Relaxed structures: Be3Cd2Zn2Se7

In Be3Cd2Zn2Se7, every Se atom was replaced by S or Te. Each began in the structure of Be3Cd2Zn2Se7, and the atoms and the lattice relaxed within its symmetry.

Be3Cd2Zn2S7 (R3m), held on the lattice of Be3Cd2Zn2Se7, relaxed in PBEsol (VASP):
{"group": "R3m", "cell": {"a": 3.904, "c": 68.438}, "sites": [["Be", "3a", 0, 0, 0.1427], ["Be", "3a", 0, 0, 0.2885], ["Be", "3a", 0, 0, 0.7119], ["Cd", "3a", 0, 0, 0.4272], ["Cd", "3a", 0, 0, 0.858], ["S", "3a", 0, 0, 0.0349], ["S", "3a", 0, 0, 0.1741], ["S", "3a", 0, 0, 0.32], ["S", "3a", 0, 0, 0.4658], ["S", "3a", 0, 0, 0.6115], ["S", "3a", 0, 0, 0.7433], ["S", "3a", 0, 0, 0.8965], ["Zn", "3a", 0, 0, 0.5761], ["Zn", "3a", 0, 0, 0.9995]]}
